Relaxed structures: TiPt4S3Se7

The amount of Sb in TiPt4S3Se7 was varied, by putting it in place of one Se atom (site 5 of 7) in cells of 30 and 15 atoms. In each cell the atoms and the lattice relaxed.

TiPt4S3Se7 (Cm), relaxed in rev-vdW-DF2 (VASP):
{"group": "Cm", "cell": {"a": 12.324, "b": 3.661, "c": 13.571, "beta": 97.74}, "sites": [["Pt", "2a", 0.0947, 0.5, 0.7977], ["Pt", "2a", 0.2109, 0, 0.6013], ["Pt", "2a", 0.3902, 0, 0.214], ["Pt", "2a", 0.4871, 0.5, 0.999], ["S", "2a", 0.085, 0.5, 0.6199], ["S", "2a", 0.1091, 0.5, 0.9748], ["S", "2a", 0.4546, 0, 0.3944], ["Se", "2a", 0.0261, 0, 0.189], ["Se", "2a", 0.1831, 0, 0.4147], ["Se", "2a", 0.2345, 0, 0.7912], ["Se", "2a", 0.2426, 0.5, 0.2085], ["Se", "2a", 0.3451, 0.5, 0.5801], ["Se", "2a", 0.3535, 0, 0.0245], ["Se", "2a", 0.4552, 0.5, 0.8092], ["Ti", "2a", 0.3283, 0.5, 0.3818]]}

Sb substituting for Se (site 5 of 7) in TiPt4S3Se7 (Cm), 7.14% Sb, relaxed in r2SCAN+D3(BJ) (VASP):
30
Lattice="-6.2464 1.8295 0.1471 -0.0063 7.2968 -0.0039 1.3931 -3.6424 -13.4998" pbc="T T T"
S -0.072 -1.818 -13.1
S -0.079 1.824 -13.099
Se -4.619 1.837 -10.851
Pt -0.073 -1.816 -10.724
Pt -0.076 1.828 -10.726
Se -4.614 5.484 -10.75
Se -1.776 3.656 -10.557
Se -1.786 0.004 -10.549
S -0.151 -1.814 -8.337
S -0.153 1.832 -8.341
Pt -1.701 0.012 -8.031
Pt -1.715 3.654 -8.039
Se -3.388 1.829 -7.738
Se -3.369 5.484 -7.699
Se -1.635 0.024 -5.521
Se -1.639 3.645 -5.549
S -5.026 3.685 -5.178
S -5.012 7.275 -5.188
Ti -3.518 1.847 -5.103
Ti -3.422 5.467 -5.049
Pt -4.634 3.685 -2.793
Pt -4.633 7.266 -2.788
Se -2.902 1.83 -2.74
Se -2.666 5.495 -2.74
Sb -0.267 -0.028 -2.639
Se -0.069 3.641 -2.569
Se -4.561 3.628 -0.294
Se -4.562 7.326 -0.287
Pt -6.22 1.824 0.148
Pt -6.192 5.476 0.128

Sb substituting for Se (site 5 of 7) in TiPt4S3Se7 (Cm), 7.14% Sb, relaxed in rev-vdW-DF2 (VASP):
30
Lattice="-6.1883 1.8341 0.2077 0.0036 7.348 0.0038 1.5022 -3.6802 -13.5242" pbc="T T T"
Pt -4.618 -1.848 -13.309
S 0.067 -1.841 -13.116
S 0.065 1.83 -13.112
Se -4.431 1.83 -10.779
Pt 0.032 -1.839 -10.729
Pt 0.033 1.83 -10.727
Se -4.424 5.501 -10.68
Se -1.702 -0.006 -10.566
Se -1.688 3.672 -10.567
S -0.077 -1.84 -8.329
S -0.076 1.831 -8.329
Pt -1.638 0 -8.02
Pt -1.645 3.667 -8.022
Se -3.335 1.832 -7.7
Se -3.312 5.511 -7.666
Se -1.603 0.009 -5.492
Se -1.596 3.661 -5.511
S -4.985 3.698 -5.172
S -4.965 7.318 -5.173
Ti -3.489 1.847 -5.038
Ti -3.394 5.493 -4.995
Pt -4.53 3.703 -2.776
Pt -4.519 7.31 -2.764
Sb -0.226 -0.018 -2.657
Se -2.772 1.836 -2.703
Se -2.571 5.506 -2.701
Se -0.044 3.672 -2.584
Se -4.448 3.648 -0.238
Se -4.443 7.367 -0.227
Pt -6.095 5.508 0.195

Sb substituting for Se (site 5 of 7) in TiPt4S3Se7 (Cm), 14.3% Sb, relaxed in r2SCAN+D3(BJ) (VASP):
15
Lattice="0 -3.6533 0 -6.2386 1.8267 0.1959 1.4935 0 -13.5149" pbc="T T T"
S -0.026 -1.827 -13.075
Se -4.519 -1.827 -10.731
Pt 0.018 -1.827 -10.704
Se -1.685 0 -10.508
S -0.035 -1.827 -8.315
Pt -1.58 0 -7.996
Se -3.247 -1.827 -7.67
Se -1.554 0 -5.477
S -4.937 0 -5.191
Ti -3.398 -1.827 -5.035
Pt -4.608 0 -2.82
Se -2.707 -1.827 -2.701
Sb -0.257 0 -2.676
Se -4.645 0 -0.313
Pt -0.038 0 -0.021

Sb substituting for Se (site 5 of 7) in TiPt4S3Se7 (Cm), 14.3% Sb, relaxed in rev-vdW-DF2 (VASP):
15
Lattice="0 -3.6775 0 -6.2259 1.8387 0.2346 1.5734 0 -13.5427" pbc="T T T"
S 0.089 -1.839 -13.104
Se -4.414 -1.839 -10.688
Pt 0.087 -1.839 -10.719
Se -1.643 0 -10.544
S -0.007 -1.839 -8.319
Pt -1.565 0 -8.004
Se -3.247 -1.839 -7.66
Se -1.559 0 -5.469
S -4.944 0 -5.195
Ti -3.411 -1.839 -4.997
Pt -4.538 0 -2.812
Se -2.649 -1.839 -2.678
Sb -0.212 0 -2.688
Se -4.566 0 -0.269
Pt -6.214 -1.839 0.224
